Relaxed structures: ReO3

In ReO3, every Re atom was replaced by Mo or W. Each began in the structure of ReO3, and the atoms and the lattice relaxed within its symmetry.

ReO3 (Pm-3m), relaxed in BLYP+U (VASP):
{"group": "Pm-3m", "cell": {"a": 3.828}, "sites": [["O", "3d", 0, 0, 0.5], ["Re", "1a", 0, 0, 0]]}

MoO3 (Pm-3m), unstable to distortion according to a learned potential, relaxed in BLYP+U (VASP):
{"group": "Pm-3m", "cell": {"a": 3.851}, "sites": [["Mo", "1a", 0, 0, 0], ["O", "3d", 0, 0, 0.5]]}

MoO3 (Pm-3m), unstable to distortion according to a learned potential, relaxed in r2SCAN (VASP):
{"group": "Pm-3m", "cell": {"a": 3.789}, "sites": [["Mo", "1a", 0, 0, 0], ["O", "3d", 0, 0, 0.5]]}

WO3 (Pm-3m), relaxed in BLYP+U (VASP):
{"group": "Pm-3m", "cell": {"a": 3.863}, "sites": [["O", "3d", 0, 0, 0.5], ["W", "1a", 0, 0, 0]]}

MoO3 (Pm-3m), held on the lattice of ReO3, relaxed in PBE (Quantum ESPRESSO):
{"group": "Pm-3m", "cell": {"a": 3.77}, "sites": [["Mo", "1a", 0, 0, 0], ["O", "3d", 0, 0, 0.5]]}

MoO3 (Pm-3m), held on the lattice of ReO3, relaxed in BLYP+U (VASP):
{"group": "Pm-3m", "cell": {"a": 3.828}, "sites": [["Mo", "1a", 0, 0, 0], ["O", "3d", 0, 0, 0.5]]}
